Relaxed structures: CdZn5SSe5

A uniaxial stress strained CdZn5SSe5 along [11-20]. Positive strain is tensile. Indices refer to the conventional cell of the ordered crystal (P3m1). The atoms and the rest of the lattice relaxed, so that the only stress is the imposed one.

CdZn5SSe5 (P3m1), relaxed in HSE06 (VASP):
{"group": "P3m1", "cell": {"a": 4.043, "c": 19.912}, "sites": [["Cd", "1b", "1/3", "2/3", 0.8296], ["S", "1a", 0, 0, 0.7824], ["Se", "1a", 0, 0, 0.1281], ["Se", "1a", 0, 0, 0.4584], ["Se", "1b", "1/3", "2/3", 0.2932], ["Se", "1b", "1/3", "2/3", 0.6235], ["Se", "1b", "1/3", "2/3", 0.9628], ["Zn", "1a", 0, 0, 0.0041], ["Zn", "1a", 0, 0, 0.3344], ["Zn", "1a", 0, 0, 0.6647], ["Zn", "1b", "1/3", "2/3", 0.1692], ["Zn", "1b", "1/3", "2/3", 0.4995]]}

CdZn5SSe5 (P3m1), -0.8% uniaxial strain along [11-20], relaxed in HSE06 (VASP):
{"group": "Cm", "cell": {"a": 7.022, "b": 4.014, "c": 19.937, "beta": 90.01}, "sites": [["Cd", "2a", 0, 0, 0.1703], ["S", "2a", 0.3318, 0, 0.2177], ["Se", "2a", 0.0012, 0, 0.3766], ["Se", "2a", 0.0014, 0, 0.7069], ["Se", "2a", 0.0017, 0, 0.0372], ["Se", "2a", 0.3317, 0, 0.5417], ["Se", "2a", 0.3321, 0, 0.872], ["Zn", "2a", 0.3333, 0, 0.3353], ["Zn", "2a", 0.3335, 0, 0.6655], ["Zn", "2a", 0.3338, 0, 0.9957], ["Zn", "2a", 0.4996, 0.5, 0.5004], ["Zn", "2a", 0.4999, 0.5, 0.8307]]}

CdZn5SSe5 (P3m1), -0.8% uniaxial strain along [11-20], relaxed in PBEsol (VASP):
{"group": "Cm", "cell": {"a": 6.952, "b": 3.968, "c": 19.773, "beta": 90.01}, "sites": [["Cd", "2a", 0.5, 0.5, 0.1699], ["S", "2a", 0.3315, 0, 0.2182], ["Se", "2a", 0.0015, 0, 0.3769], ["Se", "2a", 0.0016, 0, 0.7069], ["Se", "2a", 0.0018, 0, 0.037], ["Se", "2a", 0.3316, 0, 0.5419], ["Se", "2a", 0.3318, 0, 0.8719], ["Zn", "2a", 0.3334, 0, 0.3353], ["Zn", "2a", 0.3335, 0, 0.6655], ["Zn", "2a", 0.3337, 0, 0.9955], ["Zn", "2a", 0.4997, 0.5, 0.5004], ["Zn", "2a", 0.4999, 0.5, 0.8305]]}

CdZn5SSe5 (P3m1), -0.8% uniaxial strain along [11-20], relaxed in r2SCAN (VASP):
{"group": "Cm", "cell": {"a": 6.991, "b": 3.991, "c": 19.882, "beta": 90.0}, "sites": [["Cd", "2a", 0.4987, 0.5, 0.1698], ["S", "2a", 0.3303, 0, 0.2186], ["Se", "2a", 0.0014, 0, 0.3772], ["Se", "2a", 0.002, 0, 0.7069], ["Se", "2a", 0.0021, 0, 0.0366], ["Se", "2a", 0.3315, 0, 0.5421], ["Se", "2a", 0.3323, 0, 0.8717], ["Zn", "2a", 0.0004, 0, 0.8303], ["Zn", "2a", 0.3335, 0, 0.3357], ["Zn", "2a", 0.3341, 0, 0.6655], ["Zn", "2a", 0.3342, 0, 0.9951], ["Zn", "2a", 0.4995, 0.5, 0.5006]]}

CdZn5SSe5 (P3m1), -1.6% uniaxial strain along [11-20], relaxed in HSE06 (VASP):
{"group": "Cm", "cell": {"a": 7.051, "b": 3.981, "c": 19.981, "beta": 90.02}, "sites": [["Cd", "2a", 0.4999, 0.5, 0.1701], ["S", "2a", 0.3298, 0, 0.2179], ["Se", "2a", 0.0024, 0, 0.3768], ["Se", "2a", 0.003, 0, 0.707], ["Se", "2a", 0.0039, 0, 0.0373], ["Se", "2a", 0.3298, 0, 0.5419], ["Se", "2a", 0.3308, 0, 0.872], ["Zn", "2a", 0.0001, 0, 0.8305], ["Zn", "2a", 0.333, 0, 0.3352], ["Zn", "2a", 0.3336, 0, 0.6654], ["Zn", "2a", 0.3346, 0, 0.9956], ["Zn", "2a", 0.4991, 0.5, 0.5003]]}

CdZn5SSe5 (P3m1), -1.6% uniaxial strain along [11-20], relaxed in PBEsol (VASP):
{"group": "Cm", "cell": {"a": 6.975, "b": 3.936, "c": 19.802, "beta": 90.02}, "sites": [["Cd", "2a", 0.5, 0.5, 0.1697], ["S", "2a", 0.3296, 0, 0.2184], ["Se", "2a", 0.003, 0, 0.377], ["Se", "2a", 0.0033, 0, 0.707], ["Se", "2a", 0.0037, 0, 0.0371], ["Se", "2a", 0.3299, 0, 0.542], ["Se", "2a", 0.3302, 0, 0.872], ["Zn", "2a", 0.3334, 0, 0.3353], ["Zn", "2a", 0.3337, 0, 0.6654], ["Zn", "2a", 0.3342, 0, 0.9954], ["Zn", "2a", 0.4993, 0.5, 0.5003], ["Zn", "2a", 0.4997, 0.5, 0.8303]]}

CdZn5SSe5 (P3m1), -1.6% uniaxial strain along [11-20], relaxed in r2SCAN (VASP):
{"group": "Cm", "cell": {"a": 7.014, "b": 3.959, "c": 19.91, "beta": 90.01}, "sites": [["Cd", "2a", 0.4981, 0.5, 0.1696], ["S", "2a", 0.3279, 0, 0.2188], ["Se", "2a", 0.003, 0, 0.3773], ["Se", "2a", 0.0036, 0, 0.0367], ["Se", "2a", 0.0039, 0, 0.707], ["Se", "2a", 0.3301, 0, 0.5422], ["Se", "2a", 0.3308, 0, 0.8718], ["Zn", "2a", 0.0004, 0, 0.8302], ["Zn", "2a", 0.3338, 0, 0.3356], ["Zn", "2a", 0.3344, 0, 0.995], ["Zn", "2a", 0.3346, 0, 0.6654], ["Zn", "2a", 0.4996, 0.5, 0.5005]]}

CdZn5SSe5 (P3m1), -2.4% uniaxial strain along [11-20], relaxed in HSE06 (VASP):
{"group": "Cm", "cell": {"a": 7.071, "b": 3.949, "c": 20.003, "beta": 90.03}, "sites": [["Cd", "2a", 0.5, 0.5, 0.1699], ["S", "2a", 0.3281, 0, 0.218], ["Se", "2a", 0.0036, 0, 0.3769], ["Se", "2a", 0.0046, 0, 0.7071], ["Se", "2a", 0.0053, 0, 0.0374], ["Se", "2a", 0.3283, 0, 0.542], ["Se", "2a", 0.3296, 0, 0.8721], ["Zn", "2a", 0.0002, 0, 0.8304], ["Zn", "2a", 0.3328, 0, 0.3351], ["Zn", "2a", 0.3339, 0, 0.6653], ["Zn", "2a", 0.3347, 0, 0.9954], ["Zn", "2a", 0.4989, 0.5, 0.5002]]}

CdZn5SSe5 (P3m1), -2.4% uniaxial strain along [11-20], relaxed in PBEsol (VASP):
{"group": "Cm", "cell": {"a": 6.999, "b": 3.904, "c": 19.832, "beta": 90.03}, "sites": [["Cd", "2a", 0, 0, 0.1696], ["S", "2a", 0.3279, 0, 0.2185], ["Se", "2a", 0.0043, 0, 0.3772], ["Se", "2a", 0.0049, 0, 0.7072], ["Se", "2a", 0.0056, 0, 0.0372], ["Se", "2a", 0.3281, 0, 0.5422], ["Se", "2a", 0.3287, 0, 0.8721], ["Zn", "2a", 0.3334, 0, 0.3352], ["Zn", "2a", 0.3339, 0, 0.6652], ["Zn", "2a", 0.3347, 0, 0.9952], ["Zn", "2a", 0.4989, 0.5, 0.5002], ["Zn", "2a", 0.4995, 0.5, 0.8302]]}

CdZn5SSe5 (P3m1), -2.4% uniaxial strain along [11-20], relaxed in r2SCAN (VASP):
{"group": "Cm", "cell": {"a": 7.037, "b": 3.926, "c": 19.938, "beta": 90.01}, "sites": [["Cd", "2a", 0.4981, 0.5, 0.1695], ["S", "2a", 0.3261, 0, 0.2189], ["Se", "2a", 0.0043, 0, 0.3774], ["Se", "2a", 0.005, 0, 0.0369], ["Se", "2a", 0.0053, 0, 0.7071], ["Se", "2a", 0.3288, 0, 0.5422], ["Se", "2a", 0.3295, 0, 0.8719], ["Zn", "2a", 0.0005, 0, 0.8301], ["Zn", "2a", 0.3337, 0, 0.3355], ["Zn", "2a", 0.3344, 0, 0.9949], ["Zn", "2a", 0.3345, 0, 0.6652], ["Zn", "2a", 0.4997, 0.5, 0.5004]]}

CdZn5SSe5 (P3m1), -2.4% uniaxial strain along [11-20], other dimensions held, relaxed in HSE06 (VASP):
{"group": "Cm", "cell": {"a": 7.008, "b": 3.949, "c": 19.927, "beta": 90.0}, "sites": [["Cd", "2a", 0.4999, 0.5, 0.1697], ["S", "2a", 0.3294, 0, 0.2181], ["Se", "2a", 0.0031, 0, 0.377], ["Se", "2a", 0.0034, 0, 0.7071], ["Se", "2a", 0.0039, 0, 0.0374], ["Se", "2a", 0.3296, 0, 0.5421], ["Se", "2a", 0.3302, 0, 0.8721], ["Zn", "2a", 0.3334, 0, 0.3352], ["Zn", "2a", 0.3337, 0, 0.6653], ["Zn", "2a", 0.3343, 0, 0.9953], ["Zn", "2a", 0.4993, 0.5, 0.5002], ["Zn", "2a", 0.4999, 0.5, 0.8303]]}

CdZn5SSe5 (P3m1), -2.4% uniaxial strain along [11-20], other dimensions held, relaxed in PBEsol (VASP):
{"group": "Cm", "cell": {"a": 6.929, "b": 3.904, "c": 19.743, "beta": 90.0}, "sites": [["Cd", "2a", 0, 0, 0.1694], ["S", "2a", 0.3293, 0, 0.2186], ["Se", "2a", 0.0033, 0, 0.3773], ["Se", "2a", 0.0037, 0, 0.7072], ["Se", "2a", 0.004, 0, 0.0372], ["Se", "2a", 0.3295, 0, 0.5422], ["Se", "2a", 0.3298, 0, 0.8721], ["Zn", "2a", 0.3335, 0, 0.3352], ["Zn", "2a", 0.3338, 0, 0.6652], ["Zn", "2a", 0.3342, 0, 0.9951], ["Zn", "2a", 0.4993, 0.5, 0.5002], ["Zn", "2a", 0.4996, 0.5, 0.8302]]}

CdZn5SSe5 (P3m1), -2.4% uniaxial strain along [11-20], other dimensions held, relaxed in r2SCAN (VASP):
{"group": "Cm", "cell": {"a": 6.968, "b": 3.926, "c": 19.853, "beta": 90.0}, "sites": [["Cd", "2a", 0.4991, 0.5, 0.1693], ["S", "2a", 0.3284, 0, 0.219], ["Se", "2a", 0.0029, 0, 0.3775], ["Se", "2a", 0.0038, 0, 0.7072], ["Se", "2a", 0.0049, 0, 0.0368], ["Se", "2a", 0.3286, 0, 0.5424], ["Se", "2a", 0.3308, 0, 0.8719], ["Zn", "2a", 0.0006, 0, 0.83], ["Zn", "2a", 0.3333, 0, 0.3355], ["Zn", "2a", 0.3341, 0, 0.6652], ["Zn", "2a", 0.3353, 0, 0.9948], ["Zn", "2a", 0.4982, 0.5, 0.5004]]}
